Relaxed structures from a DFT study of interstitial O in Te (P3121)

They can include metastable forms and reference structures, such as a clean host or a free molecule. Learned potentials proposed many of the starting structures, and made any amorphous part.

A periodic cell (OTe54), relaxed in DD-RSH-CAM:
55
Lattice="-13.4167 0 0 -6.7084 -11.6192 0 -6.7084 3.8731 11.8911" pbc="T T T"
Te -18.454 -8.832 0.009
Te -14.022 -8.8 0.007
Te -9.591 -8.766 0.013
Te -16.254 -4.936 0.013
Te -11.79 -4.941 0.004
Te -13.876 -1.052 0.023
Te -5.032 -1.042 0.009
Te -11.875 -0.129 1.752
Te -16.713 -7.747 1.993
Te -12.272 -7.734 1.99
Te -7.872 -7.679 2.015
Te -14.493 -3.877 1.995
Te -9.986 -3.9 1.964
Te -5.54 -3.88 1.97
Te -7.697 -0.034 1.961
Te -3.326 0.065 2.023
O -19.534 -10.493 2.903
Te -18.468 -6.707 3.932
Te -9.61 -6.612 3.942
Te -7.279 -2.855 3.935
Te -16.249 -2.836 3.933
Te -11.717 -2.789 3.88
Te -9.432 0.992 3.918
Te -14.013 -6.717 3.955
Te -5.111 1.041 3.957
Te -14.299 1.355 4.194
Te -20.731 -4.921 5.949
Te -16.256 -4.912 5.947
Te -11.797 -4.864 5.941
Te -9.507 -1.068 5.94
Te -14.049 -0.863 5.92
Te -18.509 -8.763 5.956
Te -14.028 -8.808 5.961
Te -9.688 -8.72 6.001
Te -5.093 -1.06 5.955
Te -12.262 -7.752 7.949
Te -21.225 -7.748 7.921
Te -16.715 -7.729 7.922
Te -18.959 -3.873 7.93
Te -14.494 -3.862 7.918
Te -10.022 -3.872 7.938
Te -16.728 0.002 7.921
Te -12.223 0.037 7.902
Te -7.773 -0.012 7.946
Te -22.951 -6.731 9.889
Te -18.474 -6.721 9.874
Te -13.979 -6.749 9.915
Te -11.755 -2.866 9.908
Te -20.708 -2.848 9.887
Te -16.245 -2.842 9.87
Te -18.458 1.018 9.885
Te -13.975 1.024 9.859
Te -9.525 1.014 9.896
Te -16.148 2.726 11.829
Te -14.026 -1.052 11.889

A periodic cell (OTe54, charge -1, net moment 1 μB), relaxed in DD-RSH-CAM:
55
Lattice="-13.4167 0 0 -6.7084 -11.6192 0 -6.7084 3.8731 11.8911" pbc="T T T"
Te -9.572 -8.768 0.038
Te -5.298 -8.814 0.031
Te -16.303 -5.016 0.039
Te -7.34 -4.95 0.036
Te -9.549 -1.104 0.002
Te -0.651 -1.087 0.015
Te -11.774 -4.988 0.078
O -15.73 -8.8 0.164
Te -16.735 -7.831 1.879
Te -14.541 -3.911 1.998
Te -10.003 -3.86 2.032
Te -5.56 -3.882 2.011
Te -12.305 -0.009 1.987
Te -7.766 -0.016 1.97
Te -3.34 0.006 1.981
Te -7.699 -7.696 2.062
Te -12.034 -7.612 2.22
Te -18.427 -6.714 3.935
Te -9.521 1.048 3.905
Te -5.071 1.046 3.941
Te -13.952 -6.682 4.007
Te -9.446 -6.651 4.005
Te -16.269 -2.885 3.954
Te -7.307 -2.861 3.976
Te -11.772 -2.849 3.974
Te -14.02 1.017 3.951
Te -18.466 -8.787 5.907
Te -16.34 -5.005 5.922
Te -5.088 -1.052 5.949
Te -13.99 -8.755 6.002
Te -9.57 -8.805 5.951
Te -11.787 -4.902 6.01
Te -7.381 -4.936 5.971
Te -14.04 -1.064 5.967
Te -9.544 -1.012 5.956
Te -21.205 -7.786 7.915
Te -16.684 -7.781 7.877
Te -18.92 -3.918 7.902
Te -14.537 -3.901 7.937
Te -16.742 0.001 7.938
Te -12.26 -0.02 7.936
Te -12.223 -7.739 7.992
Te -10.027 -3.859 7.997
Te -7.783 -0.002 7.959
Te -18.478 -6.774 9.835
Te -22.899 -6.797 9.883
Te -14.057 -6.747 9.895
Te -20.59 -2.891 9.904
Te -16.243 -2.869 9.907
Te -11.83 -2.878 9.927
Te -18.479 0.958 9.924
Te -14.005 0.99 9.896
Te -9.538 0.969 9.911
Te -20.572 -5.004 11.815
Te -11.803 2.804 11.888

A periodic cell (OTe54, charge -2), relaxed in DD-RSH-CAM:
55
Lattice="-13.4167 0 0 -6.7084 -11.6192 0 -6.7084 3.8731 11.8911" pbc="T T T"
Te -16.324 -5.029 0.03
Te -7.321 -4.915 0.037
Te -9.525 -1.061 0.008
Te -0.674 -1.104 -0.001
Te -14.04 -8.724 0.141
Te -9.551 -8.727 0.065
Te -11.736 -5.039 0.112
Te -16.771 -7.945 1.749
Te -14.536 -3.931 1.984
Te -9.965 -3.861 2.039
Te -5.548 -3.874 2.027
Te -12.323 -0.009 1.967
Te -7.775 -0.003 2.001
Te -3.338 0.012 1.976
Te -11.865 -7.674 2.128
Te -7.604 -7.683 2.07
Te -18.329 -6.743 3.904
Te -13.838 -6.743 3.917
Te -14.021 1.034 3.941
Te -9.546 1.062 3.91
Te -5.068 1.051 3.918
Te -16.248 -2.901 3.953
Te -11.759 -2.875 3.966
Te -7.274 -2.912 4.025
Te -9.289 -6.602 4.061
Te -18.462 -8.78 5.883
Te -9.558 -8.796 5.93
Te -16.322 -4.993 5.932
Te -13.958 -8.742 5.975
Te -20.762 -5.015 6.027
Te -11.803 -4.935 5.993
Te -18.506 -1.063 5.957
Te -14.043 -1.048 5.958
Te -9.551 -1.008 5.962
Te -21.257 -7.821 7.932
Te -16.747 -7.736 7.917
Te -14.529 -3.893 7.939
Te -16.751 0.001 7.939
Te -12.273 0.003 7.931
Te -12.232 -7.728 7.994
Te -18.931 -3.888 7.995
Te -10.058 -3.869 7.99
Te -7.801 0.004 7.954
Te -14.121 -6.779 9.862
Te -18.49 -6.697 9.879
Te -11.862 -2.881 9.914
Te -16.215 -2.839 9.928
Te -18.472 0.935 9.943
Te -14.016 1.04 9.887
Te -9.558 0.966 9.909
Te -22.804 -6.657 9.992
Te -20.616 -2.864 9.992
O -22.697 -5.141 11.764
Te -12.143 -4.975 11.865
Te -11.801 2.838 11.883
